Relaxed structures: MgPt2Al

A uniaxial stress strained MgPt2Al along [001]. Positive strain is tensile. The atoms and the rest of the lattice relaxed, so that the only stress is the imposed one.

MgPt2Al (P4/mmm), relaxed in PBEsol (VASP):
{"group": "P4/mmm", "cell": {"a": 2.894, "c": 7.091}, "sites": [["Al", "1b", 0, 0, 0.5], ["Mg", "1a", 0, 0, 0], ["Pt", "2h", 0.5, 0.5, 0.2741]]}

MgPt2Al (P4/mmm), relaxed in MS0 (VASP):
{"group": "P4/mmm", "cell": {"a": 2.879, "c": 7.095}, "sites": [["Al", "1b", 0, 0, 0.5], ["Mg", "1a", 0, 0, 0], ["Pt", "2h", 0.5, 0.5, 0.2742]]}

MgPt2Al (P4/mmm), relaxed in LAK (VASP):
{"group": "P4/mmm", "cell": {"a": 2.924, "c": 7.117}, "sites": [["Al", "1b", 0, 0, 0.5], ["Mg", "1a", 0, 0, 0], ["Pt", "2h", 0.5, 0.5, 0.2746]]}

MgPt2Al (P4/mmm), relaxed in LDA (SIESTA):
{"group": "P4/mmm", "cell": {"a": 2.882, "c": 7.01}, "sites": [["Al", "1b", 0, 0, 0.5], ["Mg", "1a", 0, 0, 0], ["Pt", "2h", 0.5, 0.5, 0.273]]}

MgPt2Al (P4/mmm), -0.5% uniaxial strain along [001], relaxed in r2SCAN (VASP):
{"group": "P4/mmm", "cell": {"a": 2.912, "c": 7.04}, "sites": [["Al", "1b", 0, 0, 0.5], ["Mg", "1a", 0, 0, 0], ["Pt", "2h", 0.5, 0.5, 0.2741]]}

MgPt2Al (P4/mmm), -0.5% uniaxial strain along [001], relaxed in PBEsol (VASP):
{"group": "P4/mmm", "cell": {"a": 2.9, "c": 7.055}, "sites": [["Al", "1b", 0, 0, 0.5], ["Mg", "1a", 0, 0, 0], ["Pt", "2h", 0.5, 0.5, 0.2741]]}

MgPt2Al (P4/mmm), -0.5% uniaxial strain along [001], relaxed in MS0 (VASP):
{"group": "P4/mmm", "cell": {"a": 2.883, "c": 7.059}, "sites": [["Al", "1b", 0, 0, 0.5], ["Mg", "1a", 0, 0, 0], ["Pt", "2h", 0.5, 0.5, 0.2742]]}

MgPt2Al (P4/mmm), -0.5% uniaxial strain along [001], relaxed in LAK (VASP):
{"group": "P4/mmm", "cell": {"a": 2.928, "c": 7.082}, "sites": [["Al", "1b", 0, 0, 0.5], ["Mg", "1a", 0, 0, 0], ["Pt", "2h", 0.5, 0.5, 0.2744]]}

MgPt2Al (P4/mmm), -0.5% uniaxial strain along [001], relaxed in LDA (SIESTA):
{"group": "P4/mmm", "cell": {"a": 2.887, "c": 6.975}, "sites": [["Al", "1b", 0, 0, 0.5], ["Mg", "1a", 0, 0, 0], ["Pt", "2h", 0.5, 0.5, 0.2729]]}

MgPt2Al (P4/mmm), +0.5% uniaxial strain along [001], relaxed in r2SCAN (VASP):
{"group": "P4/mmm", "cell": {"a": 2.902, "c": 7.111}, "sites": [["Al", "1b", 0, 0, 0.5], ["Mg", "1a", 0, 0, 0], ["Pt", "2h", 0.5, 0.5, 0.2744]]}

MgPt2Al (P4/mmm), +0.5% uniaxial strain along [001], relaxed in PBEsol (VASP):
{"group": "P4/mmm", "cell": {"a": 2.889, "c": 7.126}, "sites": [["Al", "1b", 0, 0, 0.5], ["Mg", "1a", 0, 0, 0], ["Pt", "2h", 0.5, 0.5, 0.2741]]}

MgPt2Al (P4/mmm), +0.5% uniaxial strain along [001], relaxed in MS0 (VASP):
{"group": "P4/mmm", "cell": {"a": 2.874, "c": 7.13}, "sites": [["Al", "1b", 0, 0, 0.5], ["Mg", "1a", 0, 0, 0], ["Pt", "2h", 0.5, 0.5, 0.2743]]}

MgPt2Al (P4/mmm), +0.5% uniaxial strain along [001], relaxed in LAK (VASP):
{"group": "P4/mmm", "cell": {"a": 2.919, "c": 7.153}, "sites": [["Al", "1b", 0, 0, 0.5], ["Mg", "1a", 0, 0, 0], ["Pt", "2h", 0.5, 0.5, 0.2747]]}

MgPt2Al (P4/mmm), +0.5% uniaxial strain along [001], relaxed in LDA (SIESTA):
{"group": "P4/mmm", "cell": {"a": 2.877, "c": 7.045}, "sites": [["Al", "1b", 0, 0, 0.5], ["Mg", "1a", 0, 0, 0], ["Pt", "2h", 0.5, 0.5, 0.273]]}

MgPt2Al (P4/mmm), +1% uniaxial strain along [001], relaxed in r2SCAN (VASP):
{"group": "P4/mmm", "cell": {"a": 2.897, "c": 7.146}, "sites": [["Al", "1b", 0, 0, 0.5], ["Mg", "1a", 0, 0, 0], ["Pt", "2h", 0.5, 0.5, 0.2744]]}

MgPt2Al (P4/mmm), +1% uniaxial strain along [001], relaxed in PBEsol (VASP):
{"group": "P4/mmm", "cell": {"a": 2.884, "c": 7.162}, "sites": [["Al", "1b", 0, 0, 0.5], ["Mg", "1a", 0, 0, 0], ["Pt", "2h", 0.5, 0.5, 0.2741]]}

MgPt2Al (P4/mmm), +1% uniaxial strain along [001], relaxed in MS0 (VASP):
{"group": "P4/mmm", "cell": {"a": 2.869, "c": 7.166}, "sites": [["Al", "1b", 0, 0, 0.5], ["Mg", "1a", 0, 0, 0], ["Pt", "2h", 0.5, 0.5, 0.2743]]}

MgPt2Al (P4/mmm), +1% uniaxial strain along [001], relaxed in LAK (VASP):
{"group": "P4/mmm", "cell": {"a": 2.914, "c": 7.189}, "sites": [["Al", "1b", 0, 0, 0.5], ["Mg", "1a", 0, 0, 0], ["Pt", "2h", 0.5, 0.5, 0.2748]]}

MgPt2Al (P4/mmm), +1% uniaxial strain along [001], relaxed in LDA (SIESTA):
{"group": "P4/mmm", "cell": {"a": 2.872, "c": 7.08}, "sites": [["Al", "1b", 0, 0, 0.5], ["Mg", "1a", 0, 0, 0], ["Pt", "2h", 0.5, 0.5, 0.273]]}

MgPt2Al (P4/mmm), +1% uniaxial strain along [001], other dimensions held, relaxed in r2SCAN (VASP):
{"group": "P4/mmm", "cell": {"a": 2.907, "c": 7.146}, "sites": [["Al", "1b", 0, 0, 0.5], ["Mg", "1a", 0, 0, 0], ["Pt", "2h", 0.5, 0.5, 0.275]]}

MgPt2Al (P4/mmm), +1% uniaxial strain along [001], other dimensions held, relaxed in PBEsol (VASP):
{"group": "P4/mmm", "cell": {"a": 2.894, "c": 7.162}, "sites": [["Al", "1b", 0, 0, 0.5], ["Mg", "1a", 0, 0, 0], ["Pt", "2h", 0.5, 0.5, 0.2747]]}

MgPt2Al (P4/mmm), +1% uniaxial strain along [001], other dimensions held, relaxed in MS0 (VASP):
{"group": "P4/mmm", "cell": {"a": 2.879, "c": 7.166}, "sites": [["Al", "1b", 0, 0, 0.5], ["Mg", "1a", 0, 0, 0], ["Pt", "2h", 0.5, 0.5, 0.2748]]}

MgPt2Al (P4/mmm), +1% uniaxial strain along [001], other dimensions held, relaxed in LAK (VASP):
{"group": "P4/mmm", "cell": {"a": 2.923, "c": 7.189}, "sites": [["Al", "1b", 0, 0, 0.5], ["Mg", "1a", 0, 0, 0], ["Pt", "2h", 0.5, 0.5, 0.2753]]}

MgPt2Al (P4/mmm), +1% uniaxial strain along [001], other dimensions held, relaxed in LDA (SIESTA):
{"group": "P4/mmm", "cell": {"a": 2.882, "c": 7.08}, "sites": [["Al", "1b", 0, 0, 0.5], ["Mg", "1a", 0, 0, 0], ["Pt", "2h", 0.5, 0.5, 0.2736]]}
